Orthorhombic BeZn2Se3 from first principles

BeZn2Se3 was built from MgCd2Te3 (Immm; itself made from CdTe by substitution) by replacing Te by Se, then replacing Cd by Zn, then replacing Mg by Be.

The geometry is from PBEsol (VASP, 450 eV cutoff) under symmetry constraints. Values from the machine-learned potential MACE-MPA-0 follow a separate relaxation.

Computing times, on virtual CPUs of a shared server
Method | k-points | One run
PBEsol (VASP) | 9×9×9 | 2.4 min on 1 CPU
MACE-MPA-0 | n/a | under 1 s on 1 CPU
One run is the wall time to compute the 6-atom cell from scratch, at fixed geometry with those k-points, plus any analysis of its bands, orbitals and charges, which differs between methods.

A machine-learned potential finds that this structure, once disturbed, distorts and gains at least 399 meV per atom. The density of states is a broadened average over interpolated bands, and can be 20% or more from the value at the Fermi level itself. The orbitals' densities at the program's own Fermi level add up to more than the PBEsol density of states. Two such values in three are over 10% too low, and some by half.

The crystal is orthorhombic (Immm). Its primitive cell in JSON:
{"lattice_angstrom": [[-3.6071, 0.0, 0.0], [0.0, 5.1745, 0.0], [1.8035, -2.5873, -5.4989]], "species": ["Be", "Zn", "Zn", "Se", "Se", "Se"], "fractional": [[0.0, 0.0, 0.0], [0.331, 0.331, 0.6621], [0.669, 0.669, 0.3379], [0.3471, 0.8471, 0.6943], [0.6529, 0.1529, 0.3057], [0.0, 0.5, 0.0]]}

At 0 K, MACE-MPA-0 finds it unstable, with imaginary vibration at the zone centre (down to 285i cm⁻¹).

Property | Method and value
Formation energy (eV/atom) | PBEsol gives −0.355, MACE-MPA-0 gives −0.352
Volume per atom (Å³) | PBEsol gives 17.11, MACE-MPA-0 gives 17.67
Bulk modulus (GPa) | MACE-MPA-0 gives 75
Density of states at E_F (states/eV per atom) | PBEsol gives 0.22

It has no band gap in PBEsol, and the states at the Fermi level are mainly Se p.